Relaxed structures: ZrPt6Cu

In ZrPt6Cu, a fraction x of the Cu atoms was replaced by Ag. Every composition used one cell of 16 atoms with 2 of these sites, and the atoms and the lattice relaxed.

Zr2Pt12CuAg (I4/mmm), relaxed in PBEsol (VASP):
{"group": "I4/mmm", "cell": {"a": 5.599, "c": 15.662}, "sites": [["Ag", "2a", 0, 0, 0], ["Cu", "2b", 0, 0, 0.5], ["Pt", "4c", 0, 0.5, 0], ["Pt", "4d", 0, 0.5, 0.25], ["Pt", "16m", 0.2467, 0.2467, 0.3764], ["Zr", "4e", 0, 0, 0.2485]]}
